LaSc2Ga3N6 (P3m1)

LaSc2Ga3N6 was derived from YSc2In3N6 (P3m1; itself made from ScN by substitution) by replacing In by Ga, then replacing Y by La.

Method
PBEsol: plane-wave DFT (VASP), gave the structure
PET-MAD-S 1.6: machine-learned potential, relaxed for itself

Computing times, on virtual CPUs of a shared server
Method | k-points | One run
PBEsol (VASP) | 12×12×2 | 3.8 min on 2 CPUs
PET-MAD-S 1.6 | n/a | under 1 s on 1 CPU
One run is the wall time to compute the 12-atom cell from scratch, at fixed geometry with those k-points, plus any analysis of its bands, orbitals and charges, which differs between methods.

A machine-learned potential finds that this structure, once disturbed, distorts and gains at least 37 meV per atom. The density of states is a broadened average over interpolated bands, and can be 20% or more from the value at the Fermi level itself.

Structure
data_LaSc2Ga3N6
_symmetry_space_group_name_H-M 'P3m1'
_symmetry_Int_Tables_number 156
_cell_length_a 3.18
_cell_length_b 3.18
_cell_length_c 15.419
_cell_angle_alpha 90
_cell_angle_beta 90
_cell_angle_gamma 120
loop_
_atom_site_label
_atom_site_fract_x
_atom_site_fract_y
_atom_site_fract_z
N1 0 0 0.7708
N2 0.3333 0.6667 0.5555
N3 0.6667 0.3333 0.4049
N4 0 0 0.242
N5 0.3333 0.6667 0.0882
N6 0.6667 0.3333 0.9351
Sc1 0.3333 0.6667 0.8542
Sc2 0.3333 0.6667 0.3251
La1 0.6667 0.3333 0.6622
Ga1 0 0 0.0113
Ga2 0 0 0.4833
Ga3 0.6667 0.3333 0.1674

Properties
Property | Method and value
Formation energy (eV/atom) | PBEsol gives −0.881, PET-MAD-S 1.6 gives −0.960
Volume per atom (Å³) | PBEsol gives 11.25, PET-MAD-S 1.6 gives 11.28
Density of states within 0.4 eV of E_F (states/eV per atom) | PBEsol gives 0.12

It has no band gap in PBEsol, and the states at the Fermi level are mainly N p and La d.

Stability
At 0 K, PET-MAD-S 1.6 finds it unstable, with imaginary vibration at the zone centre (down to 138i cm⁻¹).